Crystal record: NaLiTa2S6 (R3)

NaLiTa2S6 was derived from KLiTa2O6 (R3; itself made from LiTaO3 by substitution) by replacing K by Na, then replacing O by S.

Method
We optimised the atoms and lattice with plane-wave PBE in VASP, keeping the symmetry. We then ran the hybrid HSE06@PBE (GPAW) on the result. For comparison we relaxed it with the machine-learned potential MACE-MPA-0 and PBEsol (GPAW).

Computing times, on virtual CPUs of a shared server
Method | k-points | One run
PBE (VASP) | 5×5×5 | not given
PBEsol (GPAW) | 5×5×5 | 4.4 min on 2 CPUs
HSE06@PBE (GPAW) | 3×3×3 | 2.7 min on 4 CPUs
MACE-MPA-0 | n/a | under 1 s on 1 CPU
One run is the wall time to compute the 10-atom cell from scratch, at fixed geometry with those k-points, plus any analysis of its bands, orbitals and charges, which differs between methods.

The formation energy's elemental references include the S8 molecule. In PBE, the valence edge lies off the points of symmetry and was only roughly located, which at times puts the hole mass 10% or more off.

Properties
Band gap (eV): PBE gives 1.03, HSE06@PBE gives 1.91, PBEsol gives 0.72
Formation energy (eV/atom): PBE gives −0.935, MACE-MPA-0 gives −0.915
Volume per atom (Å³): PBE gives 20.63, MACE-MPA-0 gives 20.96, PBEsol gives 19.82
Harmonic-mean hole mass (m_e): PBE gives 1.02
Highest TO phonon at Γ (cm⁻¹): PBE gives 454, MACE-MPA-0 gives 456

In PBE the valence edge is mainly S p; the conduction edge is mainly Ta d.

Stability
At 0 K, PBE finds it unstable against strain.

Structure
The crystal is trigonal (R3). Its primitive cell in extended XYZ format, in Å:
10
Lattice="3.2553 1.8795 5.6205 -3.2553 1.8795 5.6205 0 -3.7589 5.6205" pbc="T T T"
Li 0 0 13.322
S 0.642 1.92 9.56
S -1.216 1.651 6.782
S 2.038 0.228 6.782
S -0.821 -1.879 6.782
S -1.984 -0.404 9.56
S 1.342 -1.516 9.56
Na 0 0 4.673
Ta 0 0 0.04
Ta 0 0 8.418

Na has 6 S at 2.71 to 2.94 Å; Li has 6 S at 2.60 to 2.69 Å; Ta has 6 S at 2.32 to 2.62 Å.